Tetragonal Ta2W2Ir from first principles

This crystal was built from Ta2W2Ru (I4/mmm) by replacing Ru by Ir.

r2SCAN: meta-GGA DFT (our DFT code), gave the structure
HSE06: hybrid DFT (our DFT code), relaxed for itself
PBEsol: plane-wave DFT (our DFT code), relaxed for itself
PET-OMat-S: machine-learned potential, relaxed for itself

Computing times, on virtual CPUs of a shared AMD EPYC server
Method | k-points | One run
r2SCAN (our DFT code) | 11×11×11 | 44 s on 1 CPU
r2SCAN (VASP) | 11×11×11 | not given
PBEsol (our DFT code) | 11×11×11 | 31 s on 1 CPU
r2SCAN+rVV10 (VASP) | 11×11×11 | not given
HSE06 (our DFT code) | 9×9×9 | 37 s on 8 CPUs
PET-OMat-S | n/a | under 1 s on 1 CPU
One run is the wall time to compute the 5-atom cell from scratch, at fixed geometry with those k-points, plus any analysis of its bands, orbitals and charges, which differs between methods.

HSE06 tends to make a metal's bands too wide and its moments too large, so a GGA is often nearer to measurement. The density of states is a broadened average over interpolated bands, and can be 20% or more from the value at the Fermi level itself.

The crystal is tetragonal (I4/mmm). Its primitive cell in POSCAR format:
Ta2W2Ir
1.0
0 -3.2288 0
-3.2288 0 0
1.6144 -1.6144 -7.8608
Ir Ta W
1 2 2
Direct
0 0 0
0.4011 0.5989 0.1978
0.5989 0.4011 0.8022
0.2013 0.7987 0.5973
0.7987 0.2013 0.4027

At 0 K, PBEsol finds no imaginary vibration at the zone centre, though PET-OMat-S finds it unstable, with imaginary vibration in a supercell of 80 atoms (down to 65i cm⁻¹).

Property | r2SCAN | HSE06 | PBEsol | PET-OMat-S
Formation energy (eV/atom) | −0.242 | −0.270 | −0.207 | −0.236
Volume per atom (Å³) | 16.39 | 16.33 | 16.15 | 16.67
Bulk modulus (GPa) | 282 | 290 | 286 | 259
Density of states at E_F (states/eV per atom) | 0.70 | 0.58 | 0.73 | n/a
Shear modulus (GPa) | 77 | n/a | 81 | 74
Highest phonon at Γ (cm⁻¹) | n/a | 206 | 194 | 197

It has no band gap in r2SCAN, and the states at the Fermi level are mainly Ta d and W d. It has none in HSE06 either. The hybrid M06-SX in the program VASP has no result, as it failed a test of convergence.